Relaxed structures: Hf2ZrO6

In Hf2ZrO6, every Zr atom was replaced by Ti, Ge or Sn. Each began in the structure of Hf2ZrO6, and the atoms and the lattice relaxed within its symmetry.

Hf2TiO6 (Immm), unstable to distortion according to a learned potential, relaxed in PBEsol:
{"group": "Immm", "cell": {"a": 3.526, "b": 4.962, "c": 10.47}, "sites": [["Hf", "4i", 0, 0, 0.3354], ["O", "4h", 0, 0.2602, 0.5], ["O", "8l", 0, 0.2459, 0.1622], ["Ti", "2a", 0, 0, 0]]}

Hf2GeO6 (Immm), unstable to distortion according to a learned potential, relaxed in PBEsol:
{"group": "Immm", "cell": {"a": 3.508, "b": 4.973, "c": 10.53}, "sites": [["Ge", "2a", 0, 0, 0], ["Hf", "4i", 0, 0, 0.335], ["O", "4h", 0, 0.2616, 0.5], ["O", "8l", 0, 0.2433, 0.1614]]}

Hf2SnO6 (Immm), unstable to distortion according to a learned potential, relaxed in PBEsol:
{"group": "Immm", "cell": {"a": 3.539, "b": 5.061, "c": 10.85}, "sites": [["Hf", "4i", 0, 0, 0.3319], ["O", "4h", 0, 0.2488, 0.5], ["O", "8l", 0, 0.2488, 0.1671], ["Sn", "2a", 0, 0, 0]]}

Hf2TiO6 (Immm), held on the lattice of Hf2ZrO6, relaxed in PBEsol:
{"group": "Immm", "cell": {"a": 3.571, "b": 5.05, "c": 10.714}, "sites": [["Hf", "4i", 0, 0, 0.3356], ["O", "4h", 0, 0.2583, 0.5], ["O", "8l", 0, 0.2458, 0.1626], ["Ti", "2a", 0, 0, 0]]}
